Relaxed structures: Si4C3Ge

In Si4C3Ge, every Si atom was replaced by Sn or Pb. Each began in the structure of Si4C3Ge, and the atoms and the lattice relaxed within its symmetry.

Si4C3Ge (P3m1), unstable to distortion according to a learned potential, relaxed in rVV10:
{"group": "P3m1", "cell": {"a": 3.069, "c": 13.555}, "sites": [["C", "1a", 0, 0, 0.999], ["C", "1b", "1/3", "2/3", 0.1867], ["C", "1c", "2/3", "1/3", 0.8104], ["Ge", "1a", 0, 0, 0.5757], ["Si", "1a", 0, 0, 0.1393], ["Si", "1a", 0, 0, 0.7623], ["Si", "1b", "1/3", "2/3", 0.3274], ["Si", "1c", "2/3", "1/3", 0.9512]]}

Sn4C3Ge (P3m1), relaxed in rVV10:
{"group": "P3m1", "cell": {"a": 3.757, "c": 12.908}, "sites": [["C", "1a", 0, 0, 0.0012], ["C", "1b", "1/3", "2/3", 0.2275], ["C", "1c", "2/3", "1/3", 0.7729], ["Ge", "1a", 0, 0, 0.509], ["Sn", "1a", 0, 0, 0.1737], ["Sn", "1a", 0, 0, 0.7199], ["Sn", "1b", "1/3", "2/3", 0.4004], ["Sn", "1c", "2/3", "1/3", 0.9474]]}

Pb4C3Ge (P3m1), relaxed in rVV10:
{"group": "P3m1", "cell": {"a": 3.939, "c": 13.602}, "sites": [["C", "1a", 0, 0, 0.0009], ["C", "1b", "1/3", "2/3", 0.2274], ["C", "1c", "2/3", "1/3", 0.7723], ["Ge", "1a", 0, 0, 0.5108], ["Pb", "1a", 0, 0, 0.1726], ["Pb", "1a", 0, 0, 0.7206], ["Pb", "1b", "1/3", "2/3", 0.3993], ["Pb", "1c", "2/3", "1/3", 0.9481]]}
